Relaxed structures: Al4SiO8

In Al4SiO8, a fraction x of the Al atoms was replaced by Ga. Every composition used one cell of 13 atoms with 4 of these sites, and the atoms and the lattice relaxed.

Al3GaSiO8 (Cm), relaxed in PBEsol:
{"group": "Cm", "cell": {"a": 11.957, "b": 2.889, "c": 9.12, "beta": 125.48}, "sites": [["Al", "2a", 0.0394, 0.5, 0.7203], ["Al", "2a", 0.2408, 0, 0.6417], ["Al", "2a", 0.4657, 0, 0.2813], ["Ga", "2a", 0.2602, 0.5, 0.3585], ["O", "2a", 0.0534, 0.5, 0.9241], ["O", "2a", 0.1114, 0, 0.6995], ["O", "2a", 0.144, 0.5, 0.467], ["O", "2a", 0.1544, 0, 0.2053], ["O", "2a", 0.3398, 0.5, 0.7892], ["O", "2a", 0.3572, 0, 0.5449], ["O", "2a", 0.3929, 0.5, 0.2994], ["O", "2a", 0.444, 0, 0.0724], ["Si", "2a", 0.4968, 0.5, 0.9962]]}

Al2Ga2SiO8 (C2/m), relaxed in r2SCAN:
{"group": "C2/m", "cell": {"a": 11.981, "b": 2.885, "c": 9.177, "beta": 126.05}, "sites": [["Al", "4i", 0.2459, 0, 0.6403], ["Ga", "4i", 0.041, 0.5, 0.7215], ["O", "4i", 0.0614, 0.5, 0.936], ["O", "4i", 0.1199, 0, 0.6976], ["O", "4i", 0.1485, 0.5, 0.4646], ["O", "4i", 0.1526, 0, 0.2137], ["Si", "2a", 0, 0, 0]]}

Ga4SiO8 (C2/m), relaxed in r2SCAN:
{"group": "C2/m", "cell": {"a": 12.293, "b": 2.942, "c": 9.311, "beta": 126.21}, "sites": [["Ga", "4i", 0.039, 0.5, 0.7227], ["Ga", "4i", 0.2435, 0, 0.6434], ["O", "4i", 0.0552, 0.5, 0.9319], ["O", "4i", 0.1156, 0, 0.7031], ["O", "4i", 0.1456, 0.5, 0.4632], ["O", "4i", 0.1523, 0, 0.2066], ["Si", "2a", 0, 0, 0]]}
